Relaxed structures: Ni4GeSi3

Shear strain was applied to Ni4GeSi3 between [100] and [001]. The strain is the decrease of the right angle between them, in hundredths of a radian. Indices refer to the conventional cell of the ordered crystal (Pm). Only the atoms relaxed in the strained cells.

Ni4GeSi3 (Pm), +0.75% shear strain between [100] and [001], relaxed in PBE (VASP):
{"group": "Pm", "cell": {"a": 5.25, "b": 3.375, "c": 5.693, "beta": 90.38}, "sites": [["Ge", "1b", 0.3176, 0.5, 0.0851], ["Ni", "1a", 0.5145, 0, 0.3192], ["Ni", "1a", 0.9979, 0, 0.1932], ["Ni", "1b", 0.4951, 0.5, 0.6855], ["Ni", "1b", 0.9882, 0.5, 0.8043], ["Si", "1a", 0.1826, 0, 0.5811], ["Si", "1a", 0.6849, 0, 0.9127], ["Si", "1b", 0.8192, 0.5, 0.4189]]}

Ni4GeSi3 (Pm), +1.5% shear strain between [100] and [001], relaxed in PBE (VASP):
{"group": "Pm", "cell": {"a": 5.25, "b": 3.375, "c": 5.693, "beta": 90.81}, "sites": [["Ge", "1b", 0.3179, 0.5, 0.0849], ["Ni", "1a", 0.5143, 0, 0.3195], ["Ni", "1a", 0.9981, 0, 0.1935], ["Ni", "1b", 0.4953, 0.5, 0.6852], ["Ni", "1b", 0.988, 0.5, 0.8041], ["Si", "1a", 0.1828, 0, 0.5813], ["Si", "1a", 0.6847, 0, 0.9126], ["Si", "1b", 0.819, 0.5, 0.4187]]}

Ni4GeSi3 (Pm), +2.25% shear strain between [100] and [001], relaxed in PBE (VASP):
{"group": "Pm", "cell": {"a": 5.25, "b": 3.375, "c": 5.693, "beta": 91.24}, "sites": [["Ge", "1b", 0.3182, 0.5, 0.0848], ["Ni", "1a", 0.5141, 0, 0.3199], ["Ni", "1a", 0.9983, 0, 0.1938], ["Ni", "1b", 0.4954, 0.5, 0.6849], ["Ni", "1b", 0.9877, 0.5, 0.8039], ["Si", "1a", 0.183, 0, 0.5816], ["Si", "1a", 0.6844, 0, 0.9125], ["Si", "1b", 0.8188, 0.5, 0.4185]]}
